Relaxed structures: LaRhSi2

A uniaxial stress strained LaRhSi2 along [010]. Positive strain is tensile. The atoms and the rest of the lattice relaxed, so that the only stress is the imposed one.

LaRhSi2 (Cmcm), -1% uniaxial strain along [010], relaxed in r2SCAN (VASP):
{"group": "Cmcm", "cell": {"a": 4.345, "b": 16.792, "c": 4.222}, "sites": [["La", "4c", 0, 0.1056, 0.25], ["Rh", "4c", 0, 0.319, 0.25], ["Si", "4c", 0, 0.2493, 0.75], ["Si", "4c", 0, 0.4602, 0.25]]}

LaRhSi2 (Cmcm), -1% uniaxial strain along [010], relaxed in PBEsol (Quantum ESPRESSO):
{"group": "Cmcm", "cell": {"a": 4.29, "b": 16.653, "c": 4.203}, "sites": [["La", "4c", 0, 0.1055, 0.25], ["Rh", "4c", 0, 0.3193, 0.25], ["Si", "4c", 0, 0.2493, 0.75], ["Si", "4c", 0, 0.4607, 0.25]]}

LaRhSi2 (Cmcm), +1% uniaxial strain along [010], relaxed in r2SCAN (VASP):
{"group": "Cmcm", "cell": {"a": 4.327, "b": 17.132, "c": 4.182}, "sites": [["La", "4c", 0, 0.1063, 0.75], ["Rh", "4c", 0, 0.32, 0.75], ["Si", "4c", 0, 0.2491, 0.25], ["Si", "4c", 0, 0.4599, 0.75]]}

LaRhSi2 (Cmcm), +1% uniaxial strain along [010], relaxed in PBEsol (Quantum ESPRESSO):
{"group": "Cmcm", "cell": {"a": 4.266, "b": 16.989, "c": 4.167}, "sites": [["La", "4c", 0, 0.1058, 0.25], ["Rh", "4c", 0, 0.3203, 0.25], ["Si", "4c", 0, 0.2492, 0.75], ["Si", "4c", 0, 0.4606, 0.25]]}

LaRhSi2 (Cmcm), +2% uniaxial strain along [010], relaxed in r2SCAN (VASP):
{"group": "Cmcm", "cell": {"a": 4.318, "b": 17.301, "c": 4.163}, "sites": [["La", "4c", 0, 0.1066, 0.25], ["Rh", "4c", 0, 0.3204, 0.25], ["Si", "4c", 0, 0.2491, 0.75], ["Si", "4c", 0, 0.4598, 0.25]]}

LaRhSi2 (Cmcm), +2% uniaxial strain along [010], relaxed in PBEsol (Quantum ESPRESSO):
{"group": "Cmcm", "cell": {"a": 4.255, "b": 17.157, "c": 4.148}, "sites": [["La", "4c", 0, 0.106, 0.75], ["Rh", "4c", 0, 0.3208, 0.75], ["Si", "4c", 0, 0.2491, 0.25], ["Si", "4c", 0, 0.4605, 0.75]]}

LaRhSi2 (Cmcm), +2% uniaxial strain along [010], other dimensions held, relaxed in r2SCAN (VASP):
{"group": "Cmcm", "cell": {"a": 4.335, "b": 17.301, "c": 4.202}, "sites": [["La", "4c", 0, 0.1065, 0.75], ["Rh", "4c", 0, 0.3199, 0.75], ["Si", "4c", 0, 0.2493, 0.25], ["Si", "4c", 0, 0.4594, 0.75]]}

LaRhSi2 (Cmcm), +2% uniaxial strain along [010], other dimensions held, relaxed in PBEsol (Quantum ESPRESSO):
{"group": "Cmcm", "cell": {"a": 4.277, "b": 17.157, "c": 4.185}, "sites": [["La", "4c", 0, 0.1063, 0.25], ["Rh", "4c", 0, 0.3203, 0.25], ["Si", "4c", 0, 0.2493, 0.75], ["Si", "4c", 0, 0.4601, 0.25]]}
